Relaxed structures: WCuAl

In WCuAl, every Cu atom was replaced by Ru or Rh. Each began in the structure of WCuAl, and the atoms and the lattice relaxed within its symmetry.

WCuAl (P3112), relaxed in mBEEF (VASP):
{"group": "P3_112", "cell": {"a": 4.782, "c": 6.325}, "sites": [["Al", "3b", 0.5457, 0.0915, "1/6"], ["Cu", "3b", 0.2277, 0.4553, "1/6"], ["W", "3b", 0.2191, 0.1095, 0.5]]}

WCuAl (P3112), relaxed in r2SCAN+D3(BJ)+SOC (our DFT code):
{"group": "P3_112", "cell": {"a": 4.783, "c": 6.35}, "sites": [["Al", "3b", 0.2128, 0.4256, "1/6"], ["Cu", "3b", 0.2119, 0.106, 0.5], ["W", "3b", 0.5549, 0.1098, "1/6"]]}

WCuAl (P3112), relaxed in HSE06 (our DFT code):
{"group": "P3_112", "cell": {"a": 4.844, "c": 6.36}, "sites": [["Al", "3b", 0.2114, 0.4227, "1/6"], ["Cu", "3b", 0.2118, 0.1059, 0.5], ["W", "3b", 0.5573, 0.1145, "1/6"]]}

WCuAl (P3112), relaxed in HISS+SOC (our DFT code):
{"group": "P3_112", "cell": {"a": 4.837, "c": 6.348}, "sites": [["Al", "3b", 0.2113, 0.4225, "1/6"], ["Cu", "3b", 0.2126, 0.1063, 0.5], ["W", "3b", 0.5562, 0.1123, "1/6"]]}

WRhAl (P3112), relaxed in PBEsol (our DFT code):
{"group": "P3_112", "cell": {"a": 4.742, "c": 6.667}, "sites": [["Al", "3b", 0.5405, 0.081, "1/6"], ["Rh", "3b", 0.213, 0.4259, "1/6"], ["W", "3b", 0.2386, 0.1193, 0.5]]}

WRhAl (P3112), relaxed in mBEEF (VASP):
{"group": "P3_112", "cell": {"a": 4.727, "c": 6.638}, "sites": [["Al", "3b", 0.5399, 0.0797, "1/6"], ["Rh", "3b", 0.2127, 0.4254, "1/6"], ["W", "3b", 0.237, 0.1185, 0.5]]}

WRhAl (P3112), relaxed in r2SCAN+D3(BJ)+SOC (our DFT code):
{"group": "P3_112", "cell": {"a": 4.743, "c": 6.651}, "sites": [["Al", "3b", 0.2078, 0.4157, "1/6"], ["Rh", "3b", 0.2407, 0.1204, 0.5], ["W", "3b", 0.5472, 0.0944, "1/6"]]}

WRhAl (P3112), relaxed in HSE06 (our DFT code):
{"group": "P3_112", "cell": {"a": 4.751, "c": 6.655}, "sites": [["Al", "3b", 0.2065, 0.4131, "1/6"], ["Rh", "3b", 0.2412, 0.1206, 0.5], ["W", "3b", 0.5473, 0.0946, "1/6"]]}

WRhAl (P3112), relaxed in HISS+SOC (our DFT code):
{"group": "P3_112", "cell": {"a": 4.743, "c": 6.629}, "sites": [["Al", "3b", 0.207, 0.4139, "1/6"], ["Rh", "3b", 0.2408, 0.1204, 0.5], ["W", "3b", 0.548, 0.0959, "1/6"]]}

WRuAl (P3112), held on the lattice of WCuAl, relaxed in r2SCAN (our DFT code):
{"group": "P3_112", "cell": {"a": 4.813, "c": 6.373}, "sites": [["Al", "3b", 0.5375, 0.0749, "1/6"], ["Ru", "3b", 0.2095, 0.419, "1/6"], ["W", "3b", 0.2449, 0.1224, 0.5]]}
